Relaxed structures: GeO2

In GeO2, a fraction x of the Ge atoms was replaced by Hf. Every composition used one cell of 12 atoms with 4 of these sites, and the atoms and the lattice relaxed.

HfGe3O8 (Immm), relaxed in PBEsol (VASP):
{"group": "Immm", "cell": {"a": 5.964, "b": 6.345, "c": 6.487}, "sites": [["Ge", "2d", 0, 0.5, 0], ["Ge", "4e", 0.2447, 0, 0], ["Hf", "2c", 0, 0, 0.5], ["O", "4i", 0, 0, 0.1867], ["O", "4j", 0, 0.5, 0.3112], ["O", "8n", 0.2325, 0.2998, 0]]}

HfGeO4 (I41md), relaxed in PBEsol (VASP):
{"group": "I4_1md", "cell": {"a": 6.542, "c": 6.141}, "sites": [["Ge", "4a", 0, 0, 0.0053], ["Hf", "4a", 0, 0, 0.4996], ["O", "8b", 0, 0.3055, 0.0174], ["O", "8b", 0, 0.3087, 0.4802]]}

HfGeO4 (I41md), relaxed in PBE (ABINIT):
{"group": "I4_1md", "cell": {"a": 6.611, "c": 6.186}, "sites": [["Ge", "4a", 0, 0, 0.0057], ["Hf", "4a", 0, 0, 0.4995], ["O", "8b", 0, 0.3067, 0.018], ["O", "8b", 0, 0.3091, 0.4794]]}

Hf3GeO8 (Immm), relaxed in PBEsol (VASP):
{"group": "Immm", "cell": {"a": 6.263, "b": 6.674, "c": 6.674}, "sites": [["Ge", "2a", 0, 0, 0], ["Hf", "2b", 0, 0.5, 0.5], ["Hf", "4f", 0.2489, 0, 0.5], ["O", "4g", 0, 0.2956, 0], ["O", "4h", 0, 0.1968, 0.5], ["O", "8m", 0.2312, 0, 0.1888]]}
